PdS2I6 (P-1)

PdS2I6 was built from PdS2Cl6 (P-1) by replacing Cl by I.

How was it computed?
VASP relaxed the cell in rev-vdW-DF2, with PBE PAW potentials (S, Pd, I), a 520 eV cutoff, Gaussian smearing of 0.02 eV. That geometry also served for the hybrid HSE06 (VASP), r2SCAN+rVV10 (VASP) and the hybrid SOGGA11-X (VASP).

Computing times, on virtual CPUs of a shared Intel Xeon server
Method | k-points | One run
rev-vdW-DF2 (VASP) | 6×4×3 | 3.2 min on 16 CPUs
r2SCAN+rVV10 (VASP) | 6×4×3 | 6.6 min on 4 CPUs
SOGGA11-X (VASP) | 3×2×2 | 3.3 min on 6 CPUs
HSE06 (VASP) | 3×2×2 | 3.5 min on 8 CPUs
One run is the wall time to compute the 9-atom cell from scratch, at fixed geometry with those k-points, plus any analysis of its bands, orbitals and charges, which differs between methods.

The SOGGA11-X k-mesh misses a band edge, which was reached by a step of 0.49 eV along the rev-vdW-DF2 bands. Spin-orbit coupling is left out of the properties listed below, though the crystal holds I. The formation energy's elemental references include the I2 molecule and the S8 molecule. SOGGA11-X is a global hybrid GGA of the Minnesota family, with many parameters that were fitted to molecules. SOGGA11-X typically makes a semiconductor's gap 1.6 eV too wide.

Where are the atoms?
The crystal is triclinic (P-1). Its primitive cell in POSCAR format:
PdS2I6
1.0
4.7145 -0.0513 -0.1265
-0.6755 7.3082 -0.2851
-1.4576 -2.5785 9.2303
S I Pd
2 6 1
Direct
0.2867 0.2371 0.2082
0.7133 0.7629 0.7918
0.0158 0.5191 0.2018
0.9842 0.4809 0.7982
0.2562 0.1956 0.4474
0.7438 0.8044 0.5526
0.3369 0.1654 0.8632
0.6631 0.8346 0.1368
0 0 0

Pd has 2 I at 2.65 and 2 S at 2.34 Å.

What does the calculation predict?
Property | Method and value
Band gap (eV) | rev-vdW-DF2 gives 0.60, HSE06 gives 1.47, r2SCAN+rVV10 gives 0.79, SOGGA11-X gives 3.16
Formation energy (eV/atom) | rev-vdW-DF2 gives −0.329
Volume per atom (Å³) | rev-vdW-DF2 gives 34.74

In rev-vdW-DF2 the gap is indirect; the valence edge is mainly I p; the conduction edge is mainly I p and Pd d.